Relaxed structures: Ca4GeTeSe4

In Ca4GeTeSe4, every Ca atom was replaced by Mg, Zn or Sr. Each began in the structure of Ca4GeTeSe4, and the atoms and the lattice relaxed within its symmetry.

Ca4GeTeSe4 (I4/m), relaxed in r2SCAN (VASP):
{"group": "I4/m", "cell": {"a": 9.487, "c": 5.946}, "sites": [["Ca", "8h", 0.1061, 0.3097, 0.5], ["Ge", "2a", 0, 0, 0], ["Se", "8h", 0.1001, 0.2954, 0], ["Te", "2b", 0, 0, 0.5]]}

Ca4GeTeSe4 (I4/m), relaxed in N12 (VASP):
{"group": "I4/m", "cell": {"a": 9.373, "c": 5.874}, "sites": [["Ca", "8h", 0.1065, 0.31, 0.5], ["Ge", "2a", 0, 0, 0], ["Se", "8h", 0.1002, 0.2953, 0], ["Te", "2b", 0, 0, 0.5]]}

Mg4GeTeSe4 (I4/m), relaxed in PBEsol (VASP):
{"group": "I4/m", "cell": {"a": 8.786, "c": 5.608}, "sites": [["Ge", "2a", 0, 0, 0], ["Mg", "8h", 0.108, 0.3131, 0.5], ["Se", "8h", 0.1031, 0.3038, 0], ["Te", "2b", 0, 0, 0.5]]}

Mg4GeTeSe4 (I4/m), relaxed in N12 (VASP):
{"group": "I4/m", "cell": {"a": 8.75, "c": 5.582}, "sites": [["Ge", "2a", 0, 0, 0], ["Mg", "8h", 0.1084, 0.314, 0.5], ["Se", "8h", 0.1034, 0.3045, 0], ["Te", "2b", 0, 0, 0.5]]}

Zn4GeTeSe4 (I4/m), unstable to distortion according to a learned potential, relaxed in PBEsol (VASP):
{"group": "I4/m", "cell": {"a": 8.495, "c": 5.472}, "sites": [["Ge", "2a", 0, 0, 0], ["Se", "8h", 0.1014, 0.3049, 0], ["Te", "2b", 0, 0, 0.5], ["Zn", "8h", 0.1082, 0.3132, 0.5]]}

Zn4GeTeSe4 (I4/m), unstable to distortion according to a learned potential, relaxed in N12 (VASP):
{"group": "I4/m", "cell": {"a": 8.484, "c": 5.496}, "sites": [["Ge", "2a", 0, 0, 0], ["Se", "8h", 0.1007, 0.3049, 0], ["Te", "2b", 0, 0, 0.5], ["Zn", "8h", 0.1081, 0.3149, 0.5]]}

Sr4GeTeSe4 (I4/m), unstable to distortion according to a learned potential, relaxed in PBEsol (VASP):
{"group": "I4/m", "cell": {"a": 9.803, "c": 6.138}, "sites": [["Ge", "2a", 0, 0, 0], ["Se", "8h", 0.0978, 0.288, 0], ["Sr", "8h", 0.1044, 0.3083, 0.5], ["Te", "2b", 0, 0, 0.5]]}

Sr4GeTeSe4 (I4/m), unstable to distortion according to a learned potential, relaxed in N12 (VASP):
{"group": "I4/m", "cell": {"a": 9.835, "c": 6.146}, "sites": [["Ge", "2a", 0, 0, 0], ["Se", "8h", 0.0976, 0.2894, 0], ["Sr", "8h", 0.1058, 0.3081, 0.5], ["Te", "2b", 0, 0, 0.5]]}

Sr4GeTeSe4 (I4/m), held on the lattice of Ca4GeTeSe4, relaxed in r2SCAN (VASP):
{"group": "I4/m", "cell": {"a": 9.49, "c": 5.94}, "sites": [["Ge", "2a", 0, 0, 0], ["Se", "8h", 0.0995, 0.2871, 0], ["Sr", "8h", 0.1014, 0.3098, 0.5], ["Te", "2b", 0, 0, 0.5]]}

Sr4GeTeSe4 (I4/m), held on the lattice of Ca4GeTeSe4, relaxed in PBEsol (VASP):
{"group": "I4/m", "cell": {"a": 9.372, "c": 5.875}, "sites": [["Ge", "2a", 0, 0, 0], ["Se", "8h", 0.1, 0.2857, 0], ["Sr", "8h", 0.1004, 0.3103, 0.5], ["Te", "2b", 0, 0, 0.5]]}

Sr4GeTeSe4 (I4/m), held on the lattice of Ca4GeTeSe4, relaxed in N12 (VASP):
{"group": "I4/m", "cell": {"a": 9.376, "c": 5.868}, "sites": [["Ge", "2a", 0, 0, 0], ["Se", "8h", 0.0995, 0.2867, 0], ["Sr", "8h", 0.1014, 0.3099, 0.5], ["Te", "2b", 0, 0, 0.5]]}
